Crystal record: YZn2Al2 (P4/nmm)

This crystal was derived from YCu2Ga2 (P4/nmm) by replacing Cu by Zn, then replacing Ga by Al.

We optimised the atoms and lattice with plane-wave r2SCAN in VASP, keeping the symmetry. For comparison we relaxed it with PBEsol (VASP) and the machine-learned potential PET-MAD-S 1.6.

Computing times, on virtual CPUs of a shared Intel Xeon server
Method | k-points | One run
r2SCAN (VASP) | 8×8×3 | not given
r2SCAN (GPAW) | 8×8×3 | 2.8 min on 8 CPUs
PBEsol (VASP) | 8×8×3 | not given
TASK (VASP) | 8×8×3 | not given
PET-MAD-S 1.6 | n/a | under 1 s on 1 CPU
One run is the wall time to compute the 10-atom cell from scratch, at fixed geometry with those k-points, plus any analysis of its bands, orbitals and charges, which differs between methods.

The density of states is a broadened average over interpolated bands, and can be 20% or more from the value at the Fermi level itself.

The crystal is tetragonal (P4/nmm). Its primitive cell in POSCAR format:
YZn2Al2
1.0
4.1247 0 0
0 4.1247 0
0 0 10.7196
Zn Al Y
4 4 2
Direct
0 0 0
0.5 0.5 0
0.5 0 0.6403
0 0.5 0.3597
0 0 0.5
0.5 0.5 0.5
0.5 0 0.8652
0 0.5 0.1348
0.5 0 0.2475
0 0.5 0.7525

At 0 K, PET-MAD-S 1.6 finds no imaginary vibration in a supercell of 40 atoms.

Property | r2SCAN | PBEsol | PET-MAD-S 1.6
Formation energy (eV/atom) | −0.441 | −0.395 | −0.437
Volume per atom (Å³) | 18.24 | 17.94 | 18.22
Bulk modulus (GPa) | n/a | n/a | 82
Density of states within 0.4 eV of E_F (states/eV per atom) | 0.25 | 0.26 | n/a

It has no band gap in r2SCAN, and the states at the Fermi level are mainly Y d and Zn p.